Relaxed structures: GeSb4S7

One point defect at a time was put into GeSb4S7: S vacancy (site 1 of 4); S vacancy (site 3 of 4); Ge interstitial. The perfect cell has 36 atoms. Its lattice was held, and the atoms relaxed.

GeSb4S7 (P-3m1), relaxed in rev-vdW-DF2 (VASP):
{"group": "P-3m1", "cell": {"a": 3.895, "c": 21.445}, "sites": [["Ge", "1a", 0, 0, 0], ["S", "1b", 0, 0, 0.5], ["S", "2c", 0, 0, 0.2244], ["S", "2d", "1/3", "2/3", 0.6525], ["S", "2d", "1/3", "2/3", 0.9285], ["Sb", "2d", "1/3", "2/3", 0.157], ["Sb", "2d", "1/3", "2/3", 0.4153]]}

A neutral S vacancy (site 1 of 4) in GeSb4S7 (P-3m1), 36-atom cell, relaxed in rev-vdW-DF2 (VASP):
35
Lattice="5.8422 3.373 0 -5.8422 3.373 0 0 0 21.4452" pbc="T T T"
Ge -1.947 3.379 0.024
Ge 1.947 3.379 0.024
S -1.967 1.138 1.532
S 1.967 1.138 1.532
S 0 4.475 1.532
Sb 0 2.249 3.369
Sb -3.898 2.254 3.371
Sb 3.898 2.254 3.371
S -1.948 3.375 4.791
S 1.948 3.375 4.791
S 0 0.001 4.862
S 0 4.236 7.49
S -3.673 4.621 7.49
S 3.673 4.621 7.49
Sb 0 2.237 8.963
Sb -1.942 5.619 8.963
Sb 1.942 5.619 8.963
S -1.948 3.368 10.563
S 1.948 3.368 10.563
Sb -4.181 4.328 12.51
Sb 4.181 4.328 12.51
Sb 0 4.822 12.511
S 0 2.185 13.968
S -1.893 5.649 13.969
S 1.894 5.649 13.969
S 0 0.002 16.648
S -1.948 3.375 16.619
S 1.948 3.375 16.619
Sb -1.947 1.127 18.076
Sb 1.947 1.127 18.076
Sb 0 4.502 18.076
S 0 2.232 19.907
S -3.911 2.259 19.906
S 3.911 2.259 19.906
Ge 0 0.007 21.397

A neutral S vacancy (site 3 of 4) in GeSb4S7 (P-3m1), 36-atom cell, relaxed in rev-vdW-DF2 (VASP):
{"group": "P31m", "cell": {"a": 6.746, "c": 21.445}, "sites": [["Ge", "3c", 0, 0.3435, 0.9981], ["S", "1a", 0, 0, 0.9213], ["S", "2b", "1/3", "2/3", 0.6495], ["S", "2b", "1/3", "2/3", 0.928], ["S", "3c", 0, 0.3238, 0.7717], ["S", "3c", 0, 0.3256, 0.504], ["S", "3c", 0, 0.3285, 0.2235], ["S", "3c", 0, 0.6562, 0.3519], ["S", "3c", 0, 0.6592, 0.0701], ["Sb", "1a", 0, 0, 0.1575], ["Sb", "1a", 0, 0, 0.424], ["Sb", "2b", "1/3", "2/3", 0.1551], ["Sb", "2b", "1/3", "2/3", 0.4175], ["Sb", "3c", 0, 0.6733, 0.8395], ["Sb", "3c", 0, 0.6885, 0.5895]]}

A neutral Ge interstitial in GeSb4S7 (P-3m1), 36-atom cell, relaxed in rev-vdW-DF2 (VASP):
{"group": "P31m", "cell": {"a": 6.746, "c": 21.445}, "sites": [["Ge", "1a", 0, 0, 0.8834], ["Ge", "3c", 0, 0.6643, 0.0104], ["S", "1a", 0, 0, 0.0772], ["S", "1a", 0, 0, 0.3425], ["S", "2b", "1/3", "2/3", 0.0792], ["S", "2b", "1/3", "2/3", 0.3441], ["S", "3c", 0, 0.3215, 0.9378], ["S", "3c", 0, 0.3223, 0.6465], ["S", "3c", 0, 0.5983, 0.776], ["S", "3c", 0, 0.6606, 0.4949], ["S", "3c", 0, 0.6662, 0.2301], ["Sb", "1a", 0, 0, 0.575], ["Sb", "1a", 0, 0, 0.7507], ["Sb", "2b", "1/3", "2/3", 0.5795], ["Sb", "2b", "1/3", "2/3", 0.849], ["Sb", "3c", 0, 0.3315, 0.4108], ["Sb", "3c", 0, 0.3327, 0.1637]]}
